Relaxed structures: SiSn

The crystal structure of SiSn was changed from R3m to P63mc (form 1), P63mc (form 2) or zinc blende. The composition was held, and the atoms and the lattice relaxed within each structure's symmetry.

SiSn (R3m), relaxed in LDA (CP2K):
{"group": "R3m", "cell": {"a": 4.179, "c": 71.813}, "sites": [["Si", "3a", 0, 0, 0.1904], ["Si", "3a", 0, 0, 0.2858], ["Si", "3a", 0, 0, 0.4287], ["Si", "3a", 0, 0, 0.5715], ["Si", "3a", 0, 0, 0.7141], ["Si", "3a", 0, 0, 0.8095], ["Si", "3a", 0, 0, 0], ["Sn", "3a", 0, 0, 0.1547], ["Sn", "3a", 0, 0, 0.2501], ["Sn", "3a", 0, 0, 0.3928], ["Sn", "3a", 0, 0, 0.5356], ["Sn", "3a", 0, 0, 0.6785], ["Sn", "3a", 0, 0, 0.7739], ["Sn", "3a", 0, 0, 0.9643]]}
